Relaxed structures: SnGeSe4

In strained SnGeSe4, one Sn atom in 5 was replaced by Ga or In. All runs used one cell of 30 atoms, in which the atoms and the lattice normal to the strained plane relaxed.

SnGeSe4 (I-4), under +1.5% of biaxial strain in the (001) plane, relaxed in PBE (GPAW):
{"group": "I-4", "cell": {"a": 6.284, "c": 9.846}, "sites": [["Ge", "2a", 0, 0, 0], ["Se", "8g", 0.2299, 0.2364, 0.8781], ["Sn", "2c", 0, 0.5, 0.25]]}

Ga substituting for Sn in SnGeSe4 (I-4), under +1.5% of biaxial strain in the (001) plane, 1 in 5, spin-polarized, relaxed in PBE (GPAW):
{"group": "I-4", "cell": {"a": 14.051, "c": 9.727}, "sites": [["Ga", "2d", 0, 0.5, 0.75], ["Ge", "2b", 0, 0, 0.5], ["Ge", "8g", 0.0985, 0.3042, 0.9948], ["Se", "8g", 0.0422, 0.6505, 0.1191], ["Se", "8g", 0.0494, 0.1393, 0.3771], ["Se", "8g", 0.0507, 0.1625, 0.8746], ["Se", "8g", 0.0563, 0.6425, 0.6278], ["Se", "8g", 0.2364, 0.2518, 0.1199], ["Sn", "8g", 0.1005, 0.7993, 0.2505]]}

In substituting for Sn in SnGeSe4 (I-4), under +1.5% of biaxial strain in the (001) plane, 1 in 5, spin-polarized, relaxed in PBE (GPAW):
{"group": "I-4", "cell": {"a": 14.051, "c": 9.82}, "sites": [["Ge", "2b", 0, 0, 0.5], ["Ge", "8g", 0.102, 0.3004, 0.0011], ["In", "2d", 0, 0.5, 0.75], ["Se", "8g", 0.0386, 0.651, 0.1215], ["Se", "8g", 0.0477, 0.1398, 0.3781], ["Se", "8g", 0.0519, 0.16, 0.881], ["Se", "8g", 0.0637, 0.652, 0.6225], ["Se", "8g", 0.2381, 0.248, 0.1294], ["Sn", "8g", 0.101, 0.7994, 0.2487]]}
